Relaxed structures: Fe3Co2Ni

Films of Fe3Co2Ni with (010) faces were cut to different thicknesses. Each has the bulk's composition, and bare surfaces. Indices refer to the conventional cell of the ordered crystal (Cmmm). On the cubic axes of the simpler crystal in which Co and Ni aren't told apart, (010) is of the type {110}. The in-plane lattice was held at the bulk's, and all atoms relaxed.

The (010) surface of Fe3Co2Ni (Cmmm), 5.8 Å film, spin-polarized, relaxed in PBE (VASP):
6
Lattice="3.0297 0 0 0 3.8912 0 0 0 16.9209" pbc="T T F"
Fe 0 0 6.46
Co 1.515 1.946 6.619
Ni 1.515 0 8.46
Fe 0 1.946 8.46
Co 1.515 1.946 10.302
Fe 0 0 10.461

The (010) surface of Fe3Co2Ni (Cmmm), 11.7 Å film, spin-polarized, relaxed in PBE (VASP):
12
Lattice="3.0297 0 0 0 3.8912 0 0 0 22.759" pbc="T T F"
Fe 0 0 6.44
Co 1.515 1.946 6.633
Ni 1.515 0 8.446
Fe 0 1.946 8.444
Fe 0 0 10.414
Co 1.515 1.946 10.385
Fe 0 1.946 12.345
Co 1.515 0 12.374
Fe 0 0 14.315
Ni 1.515 1.946 14.313
Co 1.515 0 16.126
Fe 0 1.946 16.319

The (010) surface of Fe3Co2Ni (Cmmm), 17.5 Å film, spin-polarized, relaxed in PBE (VASP):
18
Lattice="3.0297 0 0 0 3.8912 0 0 0 28.5971" pbc="T T F"
Fe 0 0 6.429
Co 1.515 1.946 6.624
Ni 1.515 0 8.439
Fe 0 1.946 8.435
Fe 0 0 10.409
Co 1.515 1.946 10.379
Fe 0 1.946 12.334
Co 1.515 0 12.377
Fe 0 0 14.299
Ni 1.515 1.946 14.299
Co 1.515 0 16.22
Fe 0 1.946 16.263
Fe 0 0 18.189
Co 1.515 1.946 18.218
Ni 1.515 0 20.158
Fe 0 1.946 20.162
Co 1.515 1.946 21.973
Fe 0 0 22.168
